Relaxed structures: Ga2PAs

Films of Ga2PAs were cut with (0001) or (11-20) faces. Each has the bulk's composition, and bare surfaces. The in-plane lattice was held at the bulk's, and all atoms relaxed.

Ga2PAs (R-3m), relaxed in LDA (SIESTA):
{"group": "R-3m", "cell": {"a": 3.909, "c": 38.902}, "sites": [["As", "6c", 0, 0, 0.279], ["Ga", "6c", 0, 0, 0.0313], ["Ga", "6c", 0, 0, 0.4686], ["P", "6c", 0, 0, 0.2187]]}

The (0001) surface of Ga2PAs (R-3m), 13.0 Å film, relaxed in r2SCAN (VASP):
8
Lattice="3.9245 0 0 -1.9623 3.3987 0 0 0 23.5383" pbc="T T F"
Ga 1.962 1.133 6.423
P 0 0 7.162
As 0 0 9.646
Ga 0 2.266 10.521
Ga 0 2.266 13.017
As 1.962 1.133 13.893
P 1.962 1.133 16.377
Ga 0 0 17.115

The (0001) surface of Ga2PAs (R-3m), 13.0 Å film, relaxed in PBEsol (VASP):
8
Lattice="3.9155 0 0 -1.9578 3.3909 0 0 0 23.5383" pbc="T T F"
Ga 1.958 1.13 6.44
P 0 0 7.176
As 0 0 9.649
Ga 0 2.261 10.527
Ga 0 2.261 13.011
As 1.958 1.13 13.889
P 1.958 1.13 16.362
Ga 0 0 17.098

The (0001) surface of Ga2PAs (R-3m), 13.0 Å film, relaxed in LDA (SIESTA):
8
Lattice="3.9091 0 0 -1.9546 3.3854 0 0 0 23.5383" pbc="T T F"
Ga 1.955 1.128 6.424
P 0 0 7.167
As 0 0 9.658
Ga 0 2.257 10.534
Ga 0 2.257 13.004
As 1.955 1.128 13.88
P 1.955 1.128 16.371
Ga 0 0 17.115

The (11-20) surface of Ga2PAs (R-3m), 9.8 Å film, relaxed in r2SCAN (VASP):
40
Lattice="13.2072 -0.0022 0 -1.165 6.6969 0 0 0 20.832" pbc="T T F"
As 1.963 1.295 6.176
As 10.079 5.4 6.176
P 4.205 1.989 6.375
P 7.837 4.705 6.375
Ga 0.636 3.17 6.802
Ga 11.407 3.525 6.802
Ga 5.395 0.15 7.012
Ga 6.648 6.545 7.012
Ga 1.186 0.312 8.329
Ga 10.856 6.383 8.329
As 10.748 1.83 8.434
Ga 4.821 3.058 8.425
Ga 7.221 3.636 8.425
As 1.294 4.864 8.434
P 8.462 1.54 8.502
P 3.58 5.155 8.502
Ga 7.828 0.211 10.416
As 1.888 1.451 10.416
P 4.184 1.874 10.416
Ga 11.422 3.141 10.416
Ga 0.62 3.554 10.416
P 7.859 4.821 10.416
As 10.154 5.243 10.416
Ga 4.214 6.484 10.416
P 8.462 1.54 12.33
P 3.58 5.155 12.33
As 10.748 1.83 12.398
Ga 4.821 3.058 12.407
Ga 7.221 3.636 12.407
As 1.294 4.864 12.398
Ga 1.186 0.312 12.503
Ga 10.856 6.383 12.503
Ga 5.395 0.15 13.82
Ga 6.648 6.545 13.82
Ga 0.636 3.17 14.03
Ga 11.407 3.525 14.03
P 4.205 1.989 14.457
P 7.837 4.705 14.457
As 1.963 1.295 14.656
As 10.079 5.4 14.656

The (11-20) surface of Ga2PAs (R-3m), 9.8 Å film, relaxed in PBEsol (VASP):
40
Lattice="13.1904 0.0002 0 -1.1624 6.6815 0 0 0 20.832" pbc="T T F"
As 1.97 1.284 6.173
As 10.058 5.398 6.173
P 4.211 1.995 6.379
P 7.817 4.686 6.379
Ga 0.633 3.144 6.836
Ga 11.395 3.537 6.836
Ga 5.391 0.168 7.069
Ga 6.637 6.514 7.069
Ga 1.18 0.325 8.329
Ga 10.848 6.357 8.329
As 10.744 1.821 8.442
Ga 4.818 3.047 8.434
Ga 7.21 3.634 8.434
As 1.284 4.861 8.442
P 8.45 1.547 8.518
P 3.578 5.135 8.518
Ga 7.815 0.214 10.416
As 1.883 1.449 10.416
P 4.185 1.869 10.416
Ga 11.412 3.133 10.416
Ga 0.616 3.548 10.416
P 7.843 4.812 10.416
As 10.145 5.233 10.416
Ga 4.213 6.468 10.416
P 8.45 1.547 12.314
P 3.578 5.135 12.314
As 10.744 1.821 12.39
Ga 4.818 3.047 12.398
Ga 7.21 3.634 12.398
As 1.284 4.861 12.39
Ga 1.18 0.325 12.503
Ga 10.848 6.357 12.503
Ga 5.391 0.168 13.763
Ga 6.637 6.514 13.763
Ga 0.633 3.144 13.996
Ga 11.395 3.537 13.996
P 4.211 1.995 14.453
P 7.817 4.686 14.453
As 1.97 1.284 14.659
As 10.058 5.398 14.659

The (11-20) surface of Ga2PAs (R-3m), 9.8 Å film, relaxed in LDA (SIESTA):
40
Lattice="13.1623 -0.001 0 -1.1605 6.6706 0 0 0 20.832" pbc="T T F"
As 1.961 1.28 6.179
As 10.041 5.39 6.179
P 4.214 2.006 6.38
P 7.788 4.664 6.38
Ga 0.627 3.144 6.841
Ga 11.375 3.526 6.841
Ga 5.384 0.17 7.073
Ga 6.618 6.5 7.073
Ga 1.172 0.326 8.33
Ga 10.83 6.343 8.33
As 10.724 1.814 8.446
Ga 4.814 3.038 8.442
Ga 7.188 3.631 8.442
As 1.278 4.856 8.446
P 8.42 1.545 8.523
P 3.582 5.125 8.523
Ga 7.794 0.214 10.416
As 1.867 1.447 10.416
P 4.181 1.863 10.416
Ga 11.392 3.122 10.416
Ga 0.609 3.548 10.416
P 7.821 4.807 10.416
As 10.134 5.222 10.416
Ga 4.208 6.456 10.416
P 8.42 1.545 12.31
P 3.582 5.125 12.31
As 10.724 1.814 12.386
Ga 4.814 3.038 12.39
Ga 7.188 3.631 12.39
As 1.278 4.856 12.386
Ga 1.172 0.326 12.502
Ga 10.83 6.343 12.502
Ga 5.384 0.17 13.759
Ga 6.618 6.5 13.759
Ga 0.627 3.144 13.991
Ga 11.375 3.526 13.991
P 4.214 2.006 14.452
P 7.788 4.664 14.452
As 1.961 1.28 14.653
As 10.041 5.39 14.653
